Relaxed structures: TiSSe

The amount of Br in a sheet of TiSSe was varied, by putting it in place of one Se atom in cells of 36, 21 and 12 atoms. In each cell the atoms and the in-plane lattice relaxed.

Br substituting for Se in a sheet of TiSSe, 8.33% Br, relaxed in PBEsol (VASP):
36
Lattice="0 11.8241 0 -10.24 -5.9121 0 0 0 15.9907" pbc="T T F"
S -5.103 -2.946 6.491
S -6.826 -0.011 6.501
S -3.405 0.006 6.501
S -8.533 2.937 6.491
S -5.13 2.96 6.501
S -1.723 2.966 6.491
S -3.422 5.918 6.501
S -0.001 5.901 6.501
S -1.697 8.872 6.501
S -10.212 -5.896 6.553
S -8.533 -2.988 6.553
S -6.854 5.928 6.553
Ti -6.729 -3.885 7.854
Ti -8.533 -1.007 7.858
Ti -5.087 -0.961 7.858
Ti -1.687 -0.974 7.858
Ti -6.822 1.93 7.858
Ti -3.451 1.987 7.858
Ti -0.098 2.027 7.854
Ti -8.533 4.814 7.854
Ti -5.139 4.938 7.858
Ti -1.739 4.951 7.858
Ti -0.005 7.842 7.858
Ti -3.376 7.899 7.858
Br -8.533 -4.927 9.516
Se -6.801 -1.96 9.481
Se -3.395 -1.96 9.484
Se -8.533 0.964 9.484
Se -5.12 0.985 9.491
Se -1.729 1.002 9.481
Se -10.236 3.914 9.481
Se -6.83 3.914 9.481
Se -3.432 3.952 9.484
Se -0.026 3.952 9.481
Se -5.098 6.914 9.481
Se -1.707 6.897 9.491

Br substituting for Se in a sheet of TiSSe, 14.3% Br, relaxed in PBEsol (VASP):
21
Lattice="-8.5583 2.9647 0 1.7117 -8.894 0 0 0 15.9907" pbc="T T F"
S -6.821 -5.911 6.542
S -3.452 -5.916 6.542
S -0.019 -5.921 6.492
S -5.132 -2.996 6.542
S -1.695 -2.952 6.492
S -6.844 -0.02 6.492
S -3.423 0 6.502
Ti -6.949 -3.878 7.842
Ti -3.308 -3.902 7.842
Ti -6.86 1.851 7.842
Ti -1.786 -6.927 7.865
Ti 0 -3.953 7.871
Ti -5.089 -1.048 7.865
Ti -1.683 -0.918 7.865
Se -0.02 -7.89 9.482
Br -5.135 -4.941 9.497
Se -1.712 -4.92 9.482
Se -6.864 -1.987 9.482
Se -3.399 -1.967 9.482
Se 0.018 -1.986 9.482
Se -5.139 0.963 9.482

Br substituting for Se in a sheet of TiSSe, 25% Br, relaxed in PBEsol (VASP):
12
Lattice="6.8421 0 0 -3.4211 5.9255 0 0 0 15.9907" pbc="T T F"
S 0.016 0.009 6.526
S 3.405 0.009 6.526
S 1.711 2.944 6.526
S -1.711 2.963 6.468
Ti 1.711 4.938 7.849
Ti -0.047 2.002 7.857
Ti 3.468 2.002 7.857
Ti -1.711 4.883 7.857
Br 1.711 0.988 9.528
Se 5.132 0.995 9.476
Se -0.007 3.946 9.476
Se 3.428 3.946 9.476
